Relaxed structures: Cu2InScO4

One point defect at a time was put into Cu2InScO4: O vacancy (site 1 of 2); Cu vacancy; In-on-Cu antisite. The perfect cell has 32 atoms. Its lattice was held, and the atoms relaxed.

A neutral O vacancy (site 1 of 2) in Cu2InScO4 (P-3m1), 32-atom cell, relaxed in PBEsol (VASP):
{"group": "P3m1", "cell": {"a": 6.512, "c": 11.444}, "sites": [["Cu", "1a", 0, 0, 0.2271], ["Cu", "1c", "2/3", "1/3", 0.7496], ["Cu", "3d", 0.0236, 0.5118, 0.256], ["Cu", "3d", 0.1544, 0.3087, 0.7453], ["In", "1b", "1/3", "2/3", 0.9902], ["In", "3d", 0.3262, 0.1631, 0.0107], ["O", "1a", 0, 0, 0.3988], ["O", "1c", "2/3", "1/3", 0.5876], ["O", "1c", "2/3", "1/3", 0.9129], ["O", "3d", 0.0048, 0.5024, 0.4139], ["O", "3d", 0.0112, 0.5056, 0.0969], ["O", "3d", 0.1621, 0.3241, 0.9056], ["O", "3d", 0.1631, 0.3262, 0.5863], ["Sc", "1b", "1/3", "2/3", 0.5066], ["Sc", "3d", 0.3318, 0.1659, 0.4961]]}

A neutral Cu vacancy in Cu2InScO4 (P-3m1), 32-atom cell, relaxed in PBEsol (VASP):
{"group": "P3m1", "cell": {"a": 6.512, "c": 11.444}, "sites": [["Cu", "1c", "2/3", "1/3", 0.2534], ["Cu", "3d", 0.1529, 0.3059, 0.2553], ["Cu", "3d", 0.3356, 0.1678, 0.7455], ["In", "1a", 0, 0, 0.9975], ["In", "3d", 0.0051, 0.5026, 0.9986], ["O", "1b", "1/3", "2/3", 0.5768], ["O", "1b", "1/3", "2/3", 0.9107], ["O", "1c", "2/3", "1/3", 0.0935], ["O", "1c", "2/3", "1/3", 0.4109], ["O", "3d", 0.1625, 0.325, 0.4124], ["O", "3d", 0.1627, 0.3255, 0.0973], ["O", "3d", 0.334, 0.167, 0.904], ["O", "3d", 0.3354, 0.1677, 0.5883], ["Sc", "1a", 0, 0, 0.5036], ["Sc", "3d", 0.0067, 0.5034, 0.5015]]}

A neutral In-on-Cu antisite in Cu2InScO4 (P-3m1), 32-atom cell, relaxed in PBEsol (VASP):
32
Lattice="6.5116 0 0 -3.2558 5.6392 0 0 0 11.444" pbc="T T T"
In -0.006 0.058 0.071
In 3.25 0.058 0.071
In 1.622 2.879 0.118
O -0.075 1.954 1.112
O 3.319 1.954 1.112
O -1.634 4.694 1.095
O 1.622 4.776 1.117
Cu -0.195 1.965 2.923
Cu 3.439 1.965 2.923
Cu -1.634 4.559 2.913
Cu 1.622 4.782 2.915
O -0.06 1.901 4.719
O 3.304 1.901 4.719
O -1.634 4.645 4.721
O 1.622 4.703 4.694
Sc 3.254 0.007 5.61
Sc 6.501 0.007 5.61
Sc 1.622 2.815 5.654
Sc 4.878 2.814 5.795
O 1.622 0.968 6.56
O 4.878 0.895 6.704
O 0.037 3.764 6.695
O 3.207 3.764 6.695
Cu 4.878 0.779 8.514
Cu 0.199 3.841 8.519
Cu 3.044 3.841 8.519
In 1.622 0.113 8.554
O 4.878 0.942 10.339
O 0.052 3.813 10.368
O 3.191 3.813 10.368
O 1.622 1.046 10.508
In -1.634 2.867 11.348
